Relaxed structures: Ga2O3

In Ga2O3, one Ga atom in 16 (6-fold site) was replaced by Al, Ge or In. All runs used one cell of 40 atoms, in which the atoms and the lattice relaxed.

Ga2O3 (P63/mmc), relaxed in r2SCAN (VASP):
{"group": "P6_3/mmc", "cell": {"a": 3.156, "c": 11.902}, "sites": [["Ga", "2a", 0, 0, 0], ["Ga", "2c", "1/3", "2/3", 0.25], ["O", "2b", 0, 0, 0.25], ["O", "4f", "1/3", "2/3", 0.0807]]}

Al substituting for Ga (6-fold site) in Ga2O3 (P63/mmc), 1 in 16, relaxed in r2SCAN (VASP):
{"group": "P-3m1", "cell": {"a": 6.296, "c": 11.885}, "sites": [["Al", "1a", 0, 0, 0], ["Ga", "1b", 0, 0, 0.5], ["Ga", "2d", "1/3", "2/3", 0.7497], ["Ga", "3e", 0, 0.5, 0], ["Ga", "3f", 0, 0.5, 0.5], ["Ga", "6i", 0.1663, 0.3327, 0.2489], ["O", "2c", 0, 0, 0.2541], ["O", "2d", "1/3", "2/3", 0.5819], ["O", "2d", "1/3", "2/3", 0.9216], ["O", "6i", 0.0002, 0.5001, 0.2476], ["O", "6i", 0.1611, 0.3221, 0.08], ["O", "6i", 0.1676, 0.3352, 0.4192]]}

Al substituting for Ga (6-fold site) in Ga2O3 (P63/mmc), 1 in 16, relaxed in PBEsol (VASP):
{"group": "P-3m1", "cell": {"a": 6.301, "c": 11.888}, "sites": [["Al", "1a", 0, 0, 0], ["Ga", "1b", 0, 0, 0.5], ["Ga", "2d", "1/3", "2/3", 0.7497], ["Ga", "3e", 0, 0.5, 0], ["Ga", "3f", 0, 0.5, 0.5], ["Ga", "6i", 0.1663, 0.3327, 0.2489], ["O", "2c", 0, 0, 0.254], ["O", "2d", "1/3", "2/3", 0.5819], ["O", "2d", "1/3", "2/3", 0.9215], ["O", "6i", 0.0002, 0.5001, 0.2476], ["O", "6i", 0.1612, 0.3224, 0.08], ["O", "6i", 0.1676, 0.3351, 0.4192]]}

Ge substituting for Ga (6-fold site) in Ga2O3 (P63/mmc), 1 in 16, relaxed in r2SCAN (VASP):
{"group": "P-3m1", "cell": {"a": 6.321, "c": 12.008}, "sites": [["Ga", "1b", 0, 0, 0.5], ["Ga", "2d", "1/3", "2/3", 0.7493], ["Ga", "3e", 0, 0.5, 0], ["Ga", "3f", 0, 0.5, 0.5], ["Ga", "6i", 0.1664, 0.3327, 0.2533], ["Ge", "1a", 0, 0, 0], ["O", "2c", 0, 0, 0.2541], ["O", "2d", "1/3", "2/3", 0.582], ["O", "2d", "1/3", "2/3", 0.9239], ["O", "6i", 0.0006, 0.5003, 0.2457], ["O", "6i", 0.1597, 0.3193, 0.0805], ["O", "6i", 0.1677, 0.3354, 0.4201]]}

Ge substituting for Ga (6-fold site) in Ga2O3 (P63/mmc), 1 in 16, relaxed in PBEsol (VASP):
{"group": "P-3m1", "cell": {"a": 6.325, "c": 12.016}, "sites": [["Ga", "1b", 0, 0, 0.5], ["Ga", "2d", "1/3", "2/3", 0.7493], ["Ga", "3e", 0, 0.5, 0], ["Ga", "3f", 0, 0.5, 0.5], ["Ga", "6i", 0.1664, 0.3328, 0.2535], ["Ge", "1a", 0, 0, 0], ["O", "2c", 0, 0, 0.2542], ["O", "2d", "1/3", "2/3", 0.5821], ["O", "2d", "1/3", "2/3", 0.924], ["O", "6i", 0.0007, 0.5003, 0.2453], ["O", "6i", 0.1597, 0.3194, 0.0805], ["O", "6i", 0.1678, 0.3356, 0.4202]]}

In substituting for Ga (6-fold site) in Ga2O3 (P63/mmc), 1 in 16, relaxed in r2SCAN (VASP):
{"group": "P-3m1", "cell": {"a": 6.354, "c": 11.911}, "sites": [["Ga", "1b", 0, 0, 0.5], ["Ga", "2d", "1/3", "2/3", 0.7492], ["Ga", "3e", 0, 0.5, 0], ["Ga", "3f", 0, 0.5, 0.5], ["Ga", "6i", 0.1676, 0.3351, 0.2514], ["In", "1a", 0, 0, 0], ["O", "2c", 0, 0, 0.2409], ["O", "2d", "1/3", "2/3", 0.5776], ["O", "2d", "1/3", "2/3", 0.9152], ["O", "6i", 0.001, 0.5005, 0.7454], ["O", "6i", 0.1647, 0.3294, 0.4191], ["O", "6i", 0.1775, 0.3549, 0.0825]]}

In substituting for Ga (6-fold site) in Ga2O3 (P63/mmc), 1 in 16, relaxed in PBEsol (VASP):
{"group": "P-3m1", "cell": {"a": 6.357, "c": 11.912}, "sites": [["Ga", "1b", 0, 0, 0.5], ["Ga", "2d", "1/3", "2/3", 0.7494], ["Ga", "3e", 0, 0.5, 0], ["Ga", "3f", 0, 0.5, 0.5], ["Ga", "6i", 0.1675, 0.3351, 0.2514], ["In", "1a", 0, 0, 0], ["O", "2c", 0, 0, 0.2407], ["O", "2d", "1/3", "2/3", 0.5776], ["O", "2d", "1/3", "2/3", 0.9154], ["O", "6i", 0.001, 0.5005, 0.7452], ["O", "6i", 0.1647, 0.3293, 0.4192], ["O", "6i", 0.1774, 0.3549, 0.0825]]}
